Crystal record: Cs2Pb2Cl3I3 (Pmm2)

The starting structure is that of CsPbI3 (Pm-3m), with 1/2 of the I replaced by Cl in one ordered arrangement.

Structure relaxed by PBE in the program GPAW. Also run on that structure: the hybrid HSE06@PBE (GPAW). Relaxed separately: the machine-learned potential PET-OMAD-S+D3(BJ).

Computing times, on virtual CPUs of a shared server
Method | k-points | One run
PBE (GPAW) | 4×3×3 | 3.1 min on 2 CPUs
HSE06@PBE (GPAW) | 2×2×2 | 95 s on 4 CPUs
PET-OMAD-S+D3(BJ) | n/a | under 1 s on 1 CPU
One run is the wall time to compute the 10-atom cell from scratch, at fixed geometry with those k-points, plus any analysis of its bands, orbitals and charges, which differs between methods.

A machine-learned potential finds that this structure, once disturbed, distorts and gains at least 21 meV per atom. Spin-orbit coupling is left out of the properties listed below, though the crystal holds I and Pb. The formation energy's elemental references include the I2 molecule.

Property | Method and value
Band gap (eV) | PBE gives 1.86, HSE06@PBE gives 2.42
Formation energy (eV/atom) | PBE gives −1.336, PET-OMAD-S+D3(BJ) gives −1.413
Volume per atom (Å³) | PBE gives 45.17, PET-OMAD-S+D3(BJ) gives 40.16
Harmonic-mean electron mass (m_e) | PBE gives 0.267
Harmonic-mean hole mass (m_e) | PBE gives 0.26

In PBE the gap is direct; the valence edge is mainly I p and Pb s; the conduction edge is mainly Pb p. mBJ in the program VASP has no result, as it failed a test of convergence.

At 0 K, PET-OMAD-S+D3(BJ) finds it unstable, with imaginary vibration at the zone centre (down to 28i cm⁻¹).

The crystal is orthorhombic (Pmm2). Its primitive cell in fractional coordinates:
a, b, c = 6.054, 8.558, 8.718 Å; α, β, γ = 90°, 90°, 90°
Cl 0 0.2275 0.2772
Cl 0.5 0 0.05
Cl 0 0.7725 0.2772
I 0 0.2525 0.7618
I 0 0.7475 0.7618
I 0.5 0.5 0.4146
Cs 0.5 0.5 0.9662
Cs 0.5 0 0.4537
Pb 0 0 0.0481
Pb 0 0.5 0.4894